Relaxed structures: Sc4Ru3Co

Films of Sc4Ru3Co with (100) faces were cut to different thicknesses. Each has the bulk's composition, and bare surfaces. Indices refer to the conventional cell of the ordered crystal (I4/mmm). On the cubic axes of the simpler crystal in which Co and Ru aren't told apart, (100) is of the type {110}. The in-plane lattice was held at the bulk's, and all atoms relaxed.

The (100) surface of Sc4Ru3Co (I4/mmm), 4.4 Å film, spin-polarized, relaxed in r2SCAN:
16
Lattice="4.4889 0 0 0 12.6756 0 0 0 15.2247" pbc="T T F"
Sc 0 1.693 6.32
Sc 0 10.983 6.32
Sc 0 4.637 6.387
Sc 0 8.038 6.387
Ru 2.244 3.169 6.654
Ru 2.244 9.507 6.654
Ru 2.244 0 6.956
Co 2.244 6.338 6.957
Co 0 0 8.268
Ru 0 6.338 8.268
Ru 0 3.169 8.571
Ru 0 9.506 8.571
Sc 2.244 1.701 8.838
Sc 2.244 10.975 8.838
Sc 2.244 4.645 8.905
Sc 2.244 8.031 8.905

The (100) surface of Sc4Ru3Co (I4/mmm), 4.4 Å film, spin-polarized, relaxed in PBEsol:
16
Lattice="4.4494 0 0 0 12.5745 0 0 0 15.2247" pbc="T T F"
Sc 0 1.666 6.338
Sc 0 10.908 6.338
Sc 0 4.617 6.362
Sc 0 7.957 6.362
Ru 2.225 3.119 6.687
Ru 2.225 9.456 6.687
Ru 2.225 0 6.989
Co 2.225 6.287 7.053
Co 0 0 8.172
Ru 0 6.287 8.236
Ru 0 3.168 8.538
Ru 0 9.406 8.538
Sc 2.225 1.67 8.863
Sc 2.225 4.621 8.886
Sc 2.225 7.954 8.886
Sc 2.225 10.905 8.863

The (100) surface of Sc4Ru3Co (I4/mmm), 6.7 Å film, spin-polarized, relaxed in r2SCAN:
24
Lattice="4.4889 0 0 0 12.6756 0 0 0 17.4494" pbc="T T F"
Ru 2.244 0 6.531
Sc 0 1.578 6.457
Ru 2.244 3.166 6.52
Sc 0 4.688 6.53
Sc 0 7.988 6.53
Ru 2.244 9.51 6.52
Sc 0 11.098 6.457
Co 2.244 6.338 6.583
Co 0 0 8.725
Sc 2.244 1.568 8.725
Ru 0 3.136 8.725
Sc 2.244 4.734 8.725
Ru 0 6.338 8.725
Sc 2.244 7.941 8.725
Ru 0 9.54 8.725
Sc 2.244 11.108 8.725
Ru 2.244 0 10.918
Ru 2.244 3.166 10.93
Sc 0 4.688 10.92
Co 2.244 6.338 10.866
Sc 0 7.988 10.92
Ru 2.244 9.51 10.93
Sc 0 1.578 10.993
Sc 0 11.098 10.993

The (100) surface of Sc4Ru3Co (I4/mmm), 6.7 Å film, spin-polarized, relaxed in PBEsol:
24
Lattice="4.4494 0 0 0 12.5745 0 0 0 17.4494" pbc="T T F"
Sc 0 1.566 6.497
Sc 0 4.707 6.504
Sc 0 7.868 6.504
Sc 0 11.009 6.497
Ru 2.225 0 6.598
Ru 2.225 3.148 6.574
Ru 2.225 9.426 6.574
Co 2.225 6.287 6.689
Co 0 0 8.725
Sc 2.225 1.56 8.725
Ru 0 3.133 8.725
Sc 2.225 4.713 8.725
Ru 0 6.287 8.725
Sc 2.225 7.861 8.725
Ru 0 9.442 8.725
Sc 2.225 11.015 8.725
Co 2.225 6.287 10.76
Ru 2.225 0 10.851
Ru 2.225 3.148 10.875
Sc 0 4.707 10.945
Sc 0 7.868 10.945
Ru 2.225 9.426 10.875
Sc 0 1.566 10.952
Sc 0 11.009 10.952

The (100) surface of Sc4Ru3Co (I4/mmm), 8.9 Å film, relaxed in r2SCAN:
32
Lattice="4.4889 0 0 0 12.6756 0 0 0 19.6742" pbc="T T F"
Sc 0 1.583 6.514
Ru 2.244 3.189 6.526
Sc 0 4.755 6.514
Sc 0 7.921 6.514
Ru 2.244 9.487 6.526
Sc 0 11.092 6.514
Ru 2.244 0 6.57
Co 2.244 6.338 6.695
Co 0 0 8.678
Sc 2.244 1.571 8.722
Ru 0 3.154 8.699
Sc 2.244 4.756 8.73
Ru 0 6.338 8.659
Sc 2.244 7.919 8.73
Ru 0 9.521 8.699
Sc 2.244 11.104 8.722
Sc 0 1.581 10.944
Sc 0 11.094 10.944
Ru 2.244 0 11.015
Ru 2.244 3.183 10.975
Sc 0 4.766 10.952
Co 2.244 6.338 10.996
Sc 0 7.909 10.952
Ru 2.244 9.492 10.975
Co 0 0 12.979
Ru 0 3.149 13.148
Ru 0 6.338 13.104
Ru 0 9.527 13.148
Sc 2.244 1.583 13.16
Sc 2.244 4.754 13.16
Sc 2.244 7.921 13.16
Sc 2.244 11.092 13.16

The (100) surface of Sc4Ru3Co (I4/mmm), 8.9 Å film, relaxed in PBEsol:
32
Lattice="4.4494 0 0 0 12.5745 0 0 0 19.6742" pbc="T T F"
Sc 0 1.566 6.526
Sc 0 4.711 6.525
Sc 0 7.863 6.525
Sc 0 11.008 6.526
Ru 2.225 0 6.611
Ru 2.225 3.15 6.574
Ru 2.225 9.425 6.574
Co 2.225 6.287 6.748
Co 0 0 8.673
Sc 2.225 1.556 8.735
Ru 0 3.132 8.702
Sc 2.225 4.717 8.742
Ru 0 6.287 8.652
Sc 2.225 7.858 8.742
Ru 0 9.443 8.702
Sc 2.225 11.019 8.735
Sc 0 1.57 10.932
Sc 0 4.731 10.939
Sc 0 7.843 10.939
Sc 0 11.004 10.932
Ru 2.225 0 11.023
Ru 2.225 3.155 10.973
Co 2.225 6.287 11.001
Ru 2.225 9.419 10.973
Co 0 0 12.926
Sc 2.225 1.576 13.149
Ru 0 3.137 13.1
Sc 2.225 4.721 13.148
Ru 0 6.287 13.063
Sc 2.225 7.854 13.148
Ru 0 9.437 13.1
Sc 2.225 10.999 13.149

The (100) surface of Sc4Ru3Co (I4/mmm), 11.1 Å film, relaxed in r2SCAN:
40
Lattice="4.4889 0 0 0 12.6756 0 0 0 21.8989" pbc="T T F"
Sc 0 1.589 6.505
Ru 2.244 3.196 6.508
Sc 0 4.748 6.51
Sc 0 7.928 6.51
Ru 2.244 9.479 6.508
Sc 0 11.087 6.505
Ru 2.244 0 6.562
Co 2.244 6.338 6.672
Co 0 0 8.681
Sc 2.244 1.58 8.717
Ru 0 3.153 8.689
Sc 2.244 4.753 8.727
Ru 0 6.338 8.664
Sc 2.244 7.923 8.727
Ru 0 9.523 8.689
Sc 2.244 11.096 8.717
Ru 2.244 0 10.949
Sc 0 1.579 10.949
Ru 2.244 3.178 10.949
Sc 0 4.762 10.949
Co 2.244 6.338 10.949
Sc 0 7.914 10.949
Ru 2.244 9.498 10.949
Sc 0 11.097 10.949
Co 0 0 13.218
Sc 2.244 1.58 13.182
Ru 0 3.153 13.209
Sc 2.244 4.753 13.172
Ru 0 6.338 13.235
Sc 2.244 7.923 13.172
Ru 0 9.523 13.209
Sc 2.244 11.096 13.182
Co 2.244 6.338 15.227
Ru 2.244 0 15.337
Sc 0 1.589 15.394
Ru 2.244 3.196 15.391
Sc 0 4.748 15.389
Sc 0 7.928 15.389
Ru 2.244 9.479 15.391
Sc 0 11.087 15.394

The (100) surface of Sc4Ru3Co (I4/mmm), 11.1 Å film, relaxed in PBEsol:
40
Lattice="4.4494 0 0 0 12.5745 0 0 0 21.8989" pbc="T T F"
Sc 0 1.57 6.525
Sc 0 4.707 6.531
Sc 0 7.867 6.531
Sc 0 11.004 6.525
Ru 2.225 0 6.611
Ru 2.225 3.155 6.566
Ru 2.225 9.42 6.566
Co 2.225 6.287 6.731
Co 0 0 8.683
Sc 2.225 1.564 8.738
Ru 0 3.132 8.704
Sc 2.225 4.716 8.749
Ru 0 6.287 8.67
Sc 2.225 7.859 8.749
Ru 0 9.443 8.704
Sc 2.225 11.011 8.738
Ru 2.225 0 10.949
Sc 0 1.563 10.949
Ru 2.225 3.148 10.949
Sc 0 4.728 10.949
Co 2.225 6.287 10.949
Sc 0 7.847 10.949
Ru 2.225 9.426 10.949
Sc 0 11.011 10.949
Co 0 0 13.216
Sc 2.225 1.564 13.161
Ru 0 3.132 13.195
Sc 2.225 4.716 13.15
Ru 0 6.287 13.229
Sc 2.225 7.859 13.15
Ru 0 9.443 13.195
Sc 2.225 11.011 13.161
Co 2.225 6.287 15.168
Ru 2.225 0 15.288
Ru 2.225 3.155 15.333
Ru 2.225 9.42 15.333
Sc 0 1.57 15.374
Sc 0 4.707 15.368
Sc 0 7.867 15.368
Sc 0 11.004 15.374
